Relaxed structures: In4PO4I

A uniaxial stress strained In4PO4I along [100]. Positive strain is tensile. Indices refer to the conventional cell of the ordered crystal (C2/m). The atoms and the rest of the lattice relaxed, so that the only stress is the imposed one.

In4PO4I (C2/m), unstable to distortion according to a learned potential, relaxed in PBEsol:
{"group": "C2/m", "cell": {"a": 13.018, "b": 3.667, "c": 8.274, "beta": 107.12}, "sites": [["I", "2a", 0, 0, 0], ["In", "4i", 0.1539, 0.5, 0.5672], ["In", "4i", 0.1901, 0.5, 0.1074], ["O", "4i", 0.2178, 0.5, 0.8612], ["O", "4i", 0.2364, 0.5, 0.3712], ["P", "2c", 0, 0, 0.5]]}

In4PO4I (C2/m), +1% uniaxial strain along [100], relaxed in r2SCAN:
{"group": "C2/m", "cell": {"a": 13.065, "b": 3.698, "c": 8.26, "beta": 107.94}, "sites": [["I", "2a", 0, 0, 0], ["In", "4i", 0.1521, 0.5, 0.5629], ["In", "4i", 0.1926, 0.5, 0.1077], ["O", "4i", 0.2174, 0.5, 0.8613], ["O", "4i", 0.2352, 0.5, 0.3706], ["P", "2c", 0, 0, 0.5]]}

In4PO4I (C2/m), +1% uniaxial strain along [100], relaxed in PBEsol:
{"group": "C2/m", "cell": {"a": 13.146, "b": 3.661, "c": 8.271, "beta": 107.92}, "sites": [["I", "2a", 0, 0, 0], ["In", "4i", 0.1541, 0.5, 0.5653], ["In", "4i", 0.19, 0.5, 0.1058], ["O", "4i", 0.2182, 0.5, 0.8608], ["O", "4i", 0.2364, 0.5, 0.3711], ["P", "2c", 0, 0, 0.5]]}

In4PO4I (C2/m), +2% uniaxial strain along [100], relaxed in r2SCAN:
{"group": "C2/m", "cell": {"a": 13.196, "b": 3.686, "c": 8.264, "beta": 108.56}, "sites": [["I", "2a", 0, 0, 0], ["In", "4i", 0.1526, 0.5, 0.5618], ["In", "4i", 0.1923, 0.5, 0.1063], ["O", "4i", 0.2178, 0.5, 0.861], ["O", "4i", 0.2353, 0.5, 0.3705], ["P", "2c", 0, 0, 0.5]]}

In4PO4I (C2/m), +2% uniaxial strain along [100], relaxed in PBEsol:
{"group": "C2/m", "cell": {"a": 13.279, "b": 3.656, "c": 8.267, "beta": 108.74}, "sites": [["I", "2a", 0, 0, 0], ["In", "4i", 0.1542, 0.5, 0.5633], ["In", "4i", 0.19, 0.5, 0.1042], ["O", "4i", 0.2185, 0.5, 0.8604], ["O", "4i", 0.2363, 0.5, 0.3709], ["P", "2c", 0, 0, 0.5]]}

In4PO4I (C2/m), +3% uniaxial strain along [100], relaxed in r2SCAN:
{"group": "C2/m", "cell": {"a": 13.326, "b": 3.677, "c": 8.264, "beta": 109.16}, "sites": [["I", "2a", 0, 0, 0], ["In", "4i", 0.1531, 0.5, 0.5607], ["In", "4i", 0.192, 0.5, 0.1049], ["O", "4i", 0.2182, 0.5, 0.8607], ["O", "4i", 0.2354, 0.5, 0.3703], ["P", "2c", 0, 0, 0.5]]}

In4PO4I (C2/m), +3% uniaxial strain along [100], relaxed in PBEsol:
{"group": "C2/m", "cell": {"a": 13.41, "b": 3.652, "c": 8.263, "beta": 109.5}, "sites": [["I", "2a", 0, 0, 0], ["In", "4i", 0.1543, 0.5, 0.5615], ["In", "4i", 0.1899, 0.5, 0.1026], ["O", "4i", 0.2189, 0.5, 0.86], ["O", "4i", 0.2364, 0.5, 0.3708], ["P", "2c", 0, 0, 0.5]]}

In4PO4I (C2/m), +3% uniaxial strain along [100], other dimensions held, relaxed in r2SCAN:
{"group": "C2/m", "cell": {"a": 13.325, "b": 3.711, "c": 8.279, "beta": 107.81}, "sites": [["I", "2a", 0, 0, 0], ["In", "4i", 0.1532, 0.5, 0.563], ["In", "4i", 0.1929, 0.5, 0.1075], ["O", "4i", 0.2192, 0.5, 0.8624], ["O", "4i", 0.2366, 0.5, 0.3709], ["P", "2c", 0, 0, 0.5]]}

In4PO4I (C2/m), +3% uniaxial strain along [100], other dimensions held, relaxed in PBEsol:
{"group": "C2/m", "cell": {"a": 13.408, "b": 3.667, "c": 8.299, "beta": 107.65}, "sites": [["I", "2a", 0, 0, 0], ["In", "4i", 0.1549, 0.5, 0.5654], ["In", "4i", 0.1905, 0.5, 0.1058], ["O", "4i", 0.2197, 0.5, 0.8619], ["O", "4i", 0.2375, 0.5, 0.3712], ["P", "2c", 0, 0, 0.5]]}
